Relaxed structures: Ta5Si3

One point defect at a time was put into Ta5Si3: Si vacancy (10-fold site); Ta-on-Si antisite (10-fold site); Ta vacancy (4-fold site). The perfect cell has 32 atoms. Its lattice was held, and the atoms relaxed.

Ta5Si3 (Fmmm), relaxed in LDA (VASP):
{"group": "Fmmm", "cell": {"a": 9.161, "b": 9.161, "c": 11.756}, "sites": [["Si", "8f", 0.25, 0.25, 0.25], ["Si", "8g", 0.1302, 0, 0], ["Si", "8h", 0, 0.1303, 0.5], ["Ta", "8e", 0.25, 0.25, 0], ["Ta", "16m", 0, 0.1646, 0.1504], ["Ta", "16n", 0.1646, 0, 0.3497]]}

A neutral Si vacancy (10-fold site) in Ta5Si3 (Fmmm), 32-atom cell, relaxed in LDA (VASP):
{"group": "C222", "cell": {"a": 9.161, "b": 11.756, "c": 9.161}, "sites": [["Si", "2a", 0, 0, 0], ["Si", "2c", 0, 0.5, 0.5], ["Si", "2d", 0, 0, 0.5], ["Si", "4k", 0.25, 0.25, 0.1169], ["Si", "4k", 0.25, 0.25, 0.3771], ["Si", "8l", 0.1199, 0.2498, 0.7518], ["Ta", "4g", 0, 0.2451, 0], ["Ta", "4h", 0, 0.2516, 0.5], ["Ta", "8l", 0.0848, 0.0994, 0.25], ["Ta", "8l", 0.0851, 0.402, 0.2466], ["Ta", "8l", 0.2465, 0.4028, 0.9139], ["Ta", "8l", 0.2498, 0.3999, 0.5837]]}

A neutral Ta-on-Si antisite (10-fold site) in Ta5Si3 (Fmmm), 32-atom cell, relaxed in LDA (VASP):
{"group": "C222", "cell": {"a": 9.161, "b": 11.756, "c": 9.161}, "sites": [["Si", "2a", 0, 0, 0], ["Si", "2c", 0, 0.5, 0.5], ["Si", "2d", 0, 0, 0.5], ["Si", "4k", 0.25, 0.25, 0.1225], ["Si", "4k", 0.25, 0.25, 0.3819], ["Si", "8l", 0.1204, 0.2497, 0.7491], ["Ta", "2b", 0, 0.5, 0], ["Ta", "4g", 0, 0.2452, 0], ["Ta", "4h", 0, 0.2495, 0.5], ["Ta", "8l", 0.0839, 0.3978, 0.2544], ["Ta", "8l", 0.0851, 0.0994, 0.2512], ["Ta", "8l", 0.2463, 0.1022, 0.9167], ["Ta", "8l", 0.2499, 0.0993, 0.5852]]}

A neutral Ta vacancy (4-fold site) in Ta5Si3 (Fmmm), 32-atom cell, relaxed in LDA (VASP):
{"group": "C2/m", "cell": {"a": 9.161, "b": 11.756, "c": 9.161, "beta": 90.0}, "sites": [["Si", "4g", 0, 0.2471, 0], ["Si", "4h", 0, 0.2464, 0.5], ["Si", "4i", 0.1084, 0.5, 0.7695], ["Si", "4i", 0.1252, 0, 0.2499], ["Si", "4i", 0.2295, 0.5, 0.1094], ["Si", "4i", 0.2483, 0.5, 0.3761], ["Ta", "2a", 0, 0, 0], ["Ta", "2c", 0, 0, 0.5], ["Ta", "2d", 0, 0.5, 0.5], ["Ta", "8j", 0.0852, 0.3452, 0.2535], ["Ta", "8j", 0.0857, 0.1467, 0.7519], ["Ta", "8j", 0.2474, 0.3512, 0.5854], ["Ta", "8j", 0.2482, 0.1527, 0.0859]]}
